Orthorhombic In2Al2SbAs3 from first principles

In2Al2SbAs3 was built from In2Al2PAs3 (Cmmm; itself made from InAs by substitution) by replacing P by Sb.

How was it computed?
We optimised the atoms and lattice with plane-wave r2SCAN in VASP, keeping the symmetry. For comparison we relaxed it with PBEsol (VASP).

Computing times, on virtual CPUs of a shared Intel Xeon server
Method | k-points | One run
r2SCAN (VASP) | 6×6×10 | 2.4 min on 4 CPUs
PBEsol (VASP) | 6×6×10 | 4.6 min on 1 CPU
r2SCAN+rVV10 (VASP) | 6×6×10 | 5.6 min on 2 CPUs
rMS-RPBEl (VASP) | 6×6×10 | 4 min on 2 CPUs
HSE06 (VASP) | 6×6×8 | 27 min on 16 CPUs
One run is the wall time to compute the 8-atom cell from scratch, at fixed geometry with those k-points, plus any analysis of its bands, orbitals and charges, which differs between methods. HSE06 (VASP) takes its exact exchange from every second k-point along each axis.

A machine-learned potential finds that this structure, once disturbed, distorts and gains at least 107 meV per atom. Optical values are for the mean permittivity over polarisations, from direct transitions, broadened by 0.1 eV or more, and lack excitons, local fields and phonons. They have a k-mesh of their own (10×10×16), which can leave them a few per cent off. Free electrons have Gaussian fillings of 0.2 eV here, and an assumed damping of 0.1 eV. In tests on known metals, the reflectance of orange or red light was typically 5 points off, but up to 30 in coloured ones such as copper and gold.

What does the calculation predict?
Property | Method and value
Formation energy (eV/atom) | r2SCAN gives −0.093, PBEsol gives −0.050
Volume per atom (Å³) | r2SCAN gives 22.05, PBEsol gives 21.72
Reflectance at 589 nm (%) | r2SCAN gives 51.4, PBEsol gives 61.2
Refractive index at 589 nm | r2SCAN gives 4.91, PBEsol gives 5.06

It has no band gap in r2SCAN, and the states at the Fermi level are mainly As p and Sb p. It has none in HSE06 either. The tight-binding model GFN1-xTB has no result, as it failed a test of convergence.

What is known of its stability?
At 0 K, the machine-learned potential PET-MAD-S 1.6 finds it unstable, with imaginary vibration at the zone centre (down to 89i cm⁻¹).

Where are the atoms?
The crystal is orthorhombic (Cmmm). Its primitive cell in JSON:
{"lattice_angstrom": [[3.9972, -5.6368, 0.0], [3.9972, 5.6368, 0.0], [0.0, 0.0, 3.9141]], "species": ["Al", "Al", "Sb", "As", "As", "As", "In", "In"], "fractional": [[0.2323, 0.2323, 0.5], [0.7677, 0.7677, 0.5], [0.5, 0.5, 0.0], [0.0, 0.0, 0.0], [0.0, 0.5, 0.5], [0.5, 0.0, 0.5], [0.2428, 0.7572, 0.0], [0.7572, 0.2428, 0.0]]}